Relaxed structures: Hf2S2SeTe

One point defect at a time was put into Hf2S2SeTe: S vacancy (site 1 of 2); Te vacancy; F interstitial. The perfect cell has 24 atoms. Its lattice was held, and the atoms relaxed.

Hf2S2SeTe (Pm), relaxed in rev-vdW-DF2 (Quantum ESPRESSO):
{"group": "Pm", "cell": {"a": 6.261, "b": 3.716, "c": 6.444, "beta": 90.24}, "sites": [["Hf", "1a", 0.0231, 0, 0.5045], ["Hf", "1b", 0.0203, 0.5, 0.9957], ["S", "1a", 0.2355, 0, 0.1689], ["S", "1b", 0.2418, 0.5, 0.6668], ["Se", "1a", 0.7614, 0, 0.8327], ["Te", "1b", 0.7179, 0.5, 0.3315]]}

A neutral S vacancy (site 1 of 2) in Hf2S2SeTe (Pm), 24-atom cell, relaxed in rev-vdW-DF2 (Quantum ESPRESSO):
23
Lattice="-6.247 0 6.4311 6.2744 0 6.4576 -6.2607 7.4326 -0.0132" pbc="T T T"
S -4.739 5.641 2.134
Hf -0.045 0 2.875
Hf -6.074 3.797 3.262
Te -1.693 1.816 4.344
Te -7.954 5.617 4.33
Te -1.729 5.589 4.278
S -4.679 0 5.307
S -4.72 3.747 5.399
S 1.54 3.686 5.412
Hf -6.078 1.82 6.375
Hf 0.182 5.613 6.388
Hf -6.273 5.298 6.644
Hf -0.012 2.135 6.657
Se -1.348 0 7.436
Se 4.668 0 7.384
Se -7.817 3.593 7.574
Se -1.557 3.84 7.587
S -4.725 1.792 8.579
S 1.549 1.922 8.588
S -4.711 5.511 8.575
Hf 0.222 0 9.616
Hf -6.06 3.636 9.706
Te -1.715 1.843 10.722

A neutral Te vacancy in Hf2S2SeTe (Pm), 24-atom cell, relaxed in rev-vdW-DF2 (Quantum ESPRESSO):
23
Lattice="-6.247 0 6.4311 6.2744 0 6.4576 -6.2607 7.4326 -0.0132" pbc="T T T"
S -4.68 5.692 2.058
Hf -5.985 3.949 3.026
Hf 0.086 0.047 3.285
Hf 0.086 3.669 3.285
Te -8.053 5.484 4.245
Te -1.792 5.665 4.258
Te -1.83 1.858 4.373
S -4.846 0.084 5.288
S -4.846 3.633 5.288
S 1.474 3.723 5.382
S -4.786 7.426 5.369
Hf -6.172 5.488 6.384
Hf 0.089 5.661 6.397
Hf 0.117 1.858 6.481
Hf -5.96 1.858 6.733
Se 4.779 0.091 7.498
Se -7.742 3.625 7.471
Se -1.472 3.742 7.573
Se -7.733 7.407 7.56
S -4.666 5.457 8.502
S -4.612 1.858 8.708
S 1.452 1.858 8.678
Hf -5.971 7.2 9.47

A neutral F interstitial in Hf2S2SeTe (Pm), 24-atom cell, relaxed in rev-vdW-DF2 (Quantum ESPRESSO):
25
Lattice="-6.247 0 6.4311 6.2744 0 6.4576 -6.2607 7.4326 -0.0132" pbc="T T T"
S -4.7 5.85 1.993
F -3.654 3.716 3.12
Hf 0.12 0.028 3.183
Hf -5.602 3.716 3.152
Te -7.914 5.448 4.234
Te -1.802 1.826 4.341
Te -1.802 5.607 4.341
S -4.794 0.034 5.325
S 1.458 3.716 5.339
S -4.794 7.399 5.325
S -4.733 3.716 5.607
Hf 0.141 1.833 6.46
Hf -6.148 1.863 6.481
Hf -6.148 5.569 6.481
Hf 0.141 5.6 6.46
Se 4.724 0.002 7.529
Se -7.786 3.716 7.513
Se -7.797 7.431 7.503
Se -1.307 3.716 7.64
S 1.574 1.583 8.451
S -4.764 1.89 8.615
S -4.764 5.543 8.615
Hf -6.146 3.716 9.641
Hf -6.127 7.405 9.614
Te -1.64 1.985 10.691
